Relaxed structures: MgCdZnO3

A uniaxial stress strained MgCdZnO3 along [1-100]. Positive strain is tensile. The atoms and the rest of the lattice relaxed, so that the only stress is the imposed one.

MgCdZnO3 (P3m1), -1.5% uniaxial strain along [1-100], relaxed in PBE:
{"group": "Cm", "cell": {"a": 5.352, "b": 3.158, "c": 7.818, "beta": 90.36}, "sites": [["Cd", "2a", 0.3329, 0, 0.6682], ["Mg", "2a", 0.0025, 0, 0.0105], ["O", "2a", 0.1687, 0.5, 0.8621], ["O", "2a", 0.3365, 0, 0.1617], ["O", "2a", 0.4955, 0.5, 0.4754], ["Zn", "2a", 0.1639, 0.5, 0.3221]]}

MgCdZnO3 (P3m1), -0.75% uniaxial strain along [1-100], relaxed in PBE:
{"group": "Cm", "cell": {"a": 5.393, "b": 3.148, "c": 7.805, "beta": 90.2}, "sites": [["Cd", "2a", 0.3331, 0, 0.6682], ["Mg", "2a", 0.0013, 0, 0.0105], ["O", "2a", 0.1678, 0.5, 0.862], ["O", "2a", 0.335, 0, 0.1619], ["O", "2a", 0.4976, 0.5, 0.4754], ["Zn", "2a", 0.1652, 0.5, 0.3221]]}

MgCdZnO3 (P3m1), +0.75% uniaxial strain along [1-100], relaxed in PBE:
{"group": "Cm", "cell": {"a": 5.475, "b": 3.128, "c": 7.782, "beta": 90.22}, "sites": [["Cd", "2a", 0.1664, 0.5, 0.6681], ["Mg", "2a", 0.0013, 0, 0.0105], ["O", "2a", 0.1685, 0.5, 0.162], ["O", "2a", 0.3345, 0, 0.8618], ["O", "2a", 0.4976, 0.5, 0.4754], ["Zn", "2a", 0.3317, 0, 0.3222]]}

MgCdZnO3 (P3m1), +1.5% uniaxial strain along [1-100], relaxed in PBE:
{"group": "Cm", "cell": {"a": 5.516, "b": 3.118, "c": 7.771, "beta": 90.47}, "sites": [["Cd", "2a", 0.1662, 0.5, 0.6681], ["Mg", "2a", 0.0025, 0, 0.0105], ["O", "2a", 0.1705, 0.5, 0.1619], ["O", "2a", 0.3358, 0, 0.8616], ["O", "2a", 0.4952, 0.5, 0.4755], ["Zn", "2a", 0.3297, 0, 0.3224]]}

MgCdZnO3 (P3m1), +1.5% uniaxial strain along [1-100], other dimensions held, relaxed in PBE:
{"group": "Cm", "cell": {"a": 5.515, "b": 3.137, "c": 7.794, "beta": 90.0}, "sites": [["Cd", "2a", 0.1664, 0.5, 0.332], ["Mg", "2a", 0.0019, 0, 0.9895], ["O", "2a", 0.1688, 0.5, 0.8379], ["O", "2a", 0.3357, 0, 0.1386], ["O", "2a", 0.4963, 0.5, 0.5244], ["Zn", "2a", 0.3309, 0, 0.6776]]}
